Relaxed structures: GeGa2S4

Hydrostatic pressure was applied to GeGa2S4. The atoms and the lattice relaxed at each pressure.

GeGa2S4 (R-3m), at 2 GPa, relaxed in rev-vdW-DF2 (VASP):
{"group": "R-3m", "cell": {"a": 3.594, "c": 34.614}, "sites": [["Ga", "6c", 0, 0, 0.4275], ["Ge", "3a", 0, 0, 0], ["S", "6c", 0, 0, 0.1266], ["S", "6c", 0, 0, 0.2879]]}

GeGa2S4 (R-3m), at 4 GPa, relaxed in rev-vdW-DF2 (VASP):
{"group": "R-3m", "cell": {"a": 3.57, "c": 34.015}, "sites": [["Ga", "6c", 0, 0, 0.4284], ["Ge", "3a", 0, 0, 0], ["S", "6c", 0, 0, 0.128], ["S", "6c", 0, 0, 0.2875]]}

GeGa2S4 (R-3m), at 8 GPa, relaxed in rev-vdW-DF2 (VASP):
{"group": "R-3m", "cell": {"a": 3.527, "c": 33.201}, "sites": [["Ga", "6c", 0, 0, 0.4293], ["Ge", "3a", 0, 0, 0], ["S", "6c", 0, 0, 0.1298], ["S", "6c", 0, 0, 0.2871]]}
